Relaxed structures: Sb4S3SeTe2

One point defect at a time was put into a sheet of Sb4S3SeTe2: Te-on-Sb antisite (site 1 of 4); Te vacancy (6-fold site). The perfect cell has 20 atoms. Its lattice was held, and the atoms relaxed.

A neutral Te-on-Sb antisite (site 1 of 4) in a sheet of Sb4S3SeTe2, 20-atom cell, relaxed in PBEsol:
20
Lattice="4.0152 -6.9416 0 4.0152 6.9416 0 0 0 19.9607" pbc="T T F"
S 4.13 -2.397 6.481
Se 6.023 1.234 6.484
S 3.901 4.545 6.481
Se 2.008 1.136 6.582
Sb 6.023 -1.309 7.822
Sb 3.985 -4.471 7.981
Sb 4.045 2.47 7.981
Te 2.008 -1.083 8.076
S 2.008 -3.423 9.771
S 6.023 -3.442 9.816
Te 4.103 0.054 9.921
Te 7.943 0.054 9.921
Sb 4.007 -2.48 11.628
Sb 4.024 4.461 11.628
Sb 2.008 1.238 11.821
Sb 6.023 1.231 12.086
S 4.052 -4.574 13.263
S 3.979 2.368 13.263
Te 6.023 -1.335 13.449
Te 2.008 -1.217 13.427

A neutral Te vacancy (6-fold site) in a sheet of Sb4S3SeTe2, 20-atom cell, spin-polarized, relaxed in PBEsol:
19
Lattice="4.0152 -6.9416 0 4.0152 6.9416 0 0 0 19.9607" pbc="T T F"
S 4.015 -2.268 6.467
Se 2.064 1.149 6.597
Se 5.966 1.149 6.597
S 4.015 4.516 6.987
Sb 2.239 -1.224 8.004
Sb 5.792 -1.224 8.004
Sb 4.015 -4.623 8.089
Sb 4.015 2.278 8.204
S 2.052 -3.478 9.862
S 5.978 -3.478 9.862
Te 4.015 6.925 9.89
Sb 4.015 -2.296 11.454
Sb 2.148 1.254 11.674
Sb 5.882 1.254 11.674
Sb 4.015 4.511 11.788
S 4.015 -4.507 12.775
S 4.015 2.364 13.255
Te 2.05 -1.152 13.404
Te 5.981 -1.152 13.404
